Relaxed structures: TaMoC2

Shear strain was applied to TaMoC2 between [0001] and [11-20]. The strain is the decrease of the right angle between them, in hundredths of a radian. Only the atoms relaxed in the strained cells.

TaMoC2 (P-6m2), relaxed in r2SCAN (VASP):
{"group": "P-6m2", "cell": {"a": 2.976, "c": 5.7}, "sites": [["C", "2h", "1/3", "2/3", 0.2599], ["Mo", "1b", 0, 0, 0.5], ["Ta", "1a", 0, 0, 0]]}

TaMoC2 (P-6m2), relaxed in AM05 (VASP):
{"group": "P-6m2", "cell": {"a": 2.945, "c": 5.67}, "sites": [["C", "2h", "1/3", "2/3", 0.2607], ["Mo", "1b", 0, 0, 0.5], ["Ta", "1a", 0, 0, 0]]}

TaMoC2 (P-6m2), +2.25% shear strain between [0001] and [11-20], relaxed in r2SCAN (VASP):
{"group": "C2", "cell": {"a": 2.976, "b": 5.155, "c": 5.7, "beta": 91.29}, "sites": [["C", "4c", 0.0031, 0.3332, 0.7401], ["Mo", "2b", 0, 0.9999, 0.5], ["Ta", "2a", 0, 0.0004, 0]]}

TaMoC2 (P-6m2), +2.25% shear strain between [0001] and [11-20], relaxed in PBEsol (Quantum ESPRESSO):
{"group": "C2", "cell": {"a": 2.95, "b": 5.109, "c": 5.675, "beta": 91.29}, "sites": [["C", "4c", 0.0027, 0.3332, 0.7396], ["Mo", "2b", 0, 0.9999, 0.5], ["Ta", "2a", 0, 0.0003, 0]]}

TaMoC2 (P-6m2), +4.5% shear strain between [0001] and [11-20], relaxed in r2SCAN (VASP):
{"group": "C2", "cell": {"a": 2.977, "b": 5.155, "c": 5.701, "beta": 92.58}, "sites": [["C", "4c", 0.0065, 0.3328, 0.74], ["Mo", "2b", 0, 0.9996, 0.5], ["Ta", "2a", 0, 0.0015, 0]]}

TaMoC2 (P-6m2), +4.5% shear strain between [0001] and [11-20], relaxed in PBEsol (Quantum ESPRESSO):
{"group": "C2", "cell": {"a": 2.951, "b": 5.109, "c": 5.676, "beta": 92.58}, "sites": [["C", "4c", 0.0057, 0.3328, 0.7395], ["Mo", "2b", 0, 0.9997, 0.5], ["Ta", "2a", 0, 0.0013, 0]]}

TaMoC2 (P-6m2), +6.75% shear strain between [0001] and [11-20], relaxed in r2SCAN (VASP):
{"group": "C2", "cell": {"a": 2.978, "b": 5.155, "c": 5.703, "beta": 93.87}, "sites": [["C", "4c", 0.0111, 0.3321, 0.7398], ["Mo", "2b", 0, 0.9991, 0.5], ["Ta", "2a", 0, 0.0035, 0]]}

TaMoC2 (P-6m2), +6.75% shear strain between [0001] and [11-20], relaxed in PBEsol (Quantum ESPRESSO):
{"group": "C2", "cell": {"a": 2.952, "b": 5.109, "c": 5.678, "beta": 93.87}, "sites": [["C", "4c", 0.0097, 0.3321, 0.7393], ["Mo", "2b", 0, 0.9993, 0.5], ["Ta", "2a", 0, 0.003, 0]]}

TaMoC2 (P-6m2), +6.75% shear strain between [0001] and [11-20], relaxed in AM05 (VASP):
{"group": "C2", "cell": {"a": 2.947, "b": 5.102, "c": 5.673, "beta": 93.87}, "sites": [["C", "4c", 0.0095, 0.3321, 0.739], ["Mo", "2b", 0, 0.9993, 0.5], ["Ta", "2a", 0, 0.003, 0]]}
